Computed properties of ZrTiNi2Ge2 (R3m)

The starting structure is that of TiPtGe (F-43m), with Pt replaced by Ni and half of the Ti replaced by Zr in one ordered arrangement.

How was it computed?
The geometry is from PBE (VASP, 500 eV cutoff) under symmetry constraints. Single-point runs followed with G0W0@PBE (VASP). Values from the machine-learned potential MACE-MPA-0 follow a separate relaxation.

Computing times, on virtual CPUs of a shared server
Method | k-points | One run
PBE (VASP) | 7×7×7 | not given
MS2 (GPAW) | 7×7×7 | 19 min on 2 CPUs
G0W0@PBE (VASP) | 3×3×3 | not given
MACE-MPA-0 | n/a | under 1 s on 1 CPU
One run is the wall time to compute the 6-atom cell from scratch, at fixed geometry with those k-points, plus any analysis of its bands, orbitals and charges, which differs between methods.

The G0W0@PBE k-mesh misses a band edge, which was reached by a step of 0.37 eV along the PBE bands. The properties listed below are for a state with no moment on Ni.

What does the calculation predict?
Band gap (eV): PBE gives 0.62, G0W0@PBE gives 0.95
Formation energy (eV/atom): PBE gives −0.725, MACE-MPA-0 gives −0.681
Volume per atom (Å³): PBE gives 16.13, MACE-MPA-0 gives 16.11
Bulk modulus (GPa): PBE gives 140, MACE-MPA-0 gives 142
Harmonic-mean electron mass (m_e): PBE gives 0.791
Harmonic-mean hole mass (m_e): PBE gives 0.73
Shear modulus (GPa): PBE gives 79, MACE-MPA-0 gives 67
Debye temperature from elasticity (K): PBE gives 444, MACE-MPA-0 gives 411
Highest TO phonon at Γ (cm⁻¹): PBE gives 280, MACE-MPA-0 gives 256

In PBE the gap is indirect; the valence edge is mainly Ti d and Zr d.

What is known of its stability?
At 0 K, PBE finds no imaginary vibration at the zone centre.

Where are the atoms?
The crystal is trigonal (R3m). Its primitive cell in extended XYZ format, in Å:
6
Lattice="2.0425 3.5377 0 -2.0425 3.5377 0 0 -2.3585 6.6978" pbc="T T T"
Ti 0 4.717 6.691
Ni 0 4.717 4.256
Ni 0 2.358 0.79
Ge 0 0 5.077
Ge 0 4.717 1.605
Zr 0 2.358 3.348